Tetragonal AlHf2TaO8 from first principles

This crystal was built from LuHf2TaO8 (I-4; itself made from ZrGeO4 by substitution) by replacing Lu by Al.

VASP relaxed the cell in r2SCAN, with PBE PAW potentials (O, Al, Hf_pv, Ta_pv), a 520 eV cutoff, Gaussian smearing of 0.02 eV. A copy was also relaxed with PBEsol (VASP) and the machine-learned potential MACE-MPA-0.

Computing times, on virtual CPUs of a shared server
Method | k-points | One run
r2SCAN (VASP) | 5×5×5 | 2.8 min on 1 CPU
PBEsol (VASP) | 5×5×5 | 77 s on 1 CPU
SCAN (VASP) | 5×5×5 | 4.6 min on 1 CPU
MACE-MPA-0 | n/a | under 1 s on 1 CPU
One run is the wall time to compute the 12-atom cell from scratch, at fixed geometry with those k-points, plus any analysis of its bands, orbitals and charges, which differs between methods.

A machine-learned potential finds that this structure, once disturbed, distorts and gains at least 14 meV per atom.

Method | Band gap (eV) | Formation energy (eV/atom) | Volume per atom (Å³) | Harmonic-mean electron mass (m_e)
r2SCAN | 3.95 | −3.535 | 10.42 | 1.343
PBEsol | 3.45 | −3.312 | 10.34 | 1.268
MACE-MPA-0 | n/a | −3.365 | 10.73 | n/a

In r2SCAN the gap is indirect; the valence edge is mainly O p; the conduction edge is mainly Ta d.

At 0 K, MACE-MPA-0 finds it unstable against strain.

The crystal is tetragonal (I-4). Its primitive cell in extended XYZ format, in Å:
12
Lattice="-4.9182 0 0 0 4.9182 0 2.4591 -2.4591 -5.1716" pbc="T T T"
O -3.92 3.635 -1.663
O 1.395 -0.932 -4.274
O -1.395 0.932 -4.274
O -0.998 1.283 -1.663
O -1.527 3.854 -0.897
O 1.176 1.461 -3.508
O -1.176 -1.461 -3.508
O -3.391 1.064 -0.897
Al 0 2.459 -2.586
Hf -2.459 0 -2.586
Hf 0 0 0
Ta -2.459 2.459 0

Hf has 8 O at 2.07 to 2.33 Å; Ta has 8 O at 1.90 to 2.51 Å; Al has 4 O at 1.80 Å.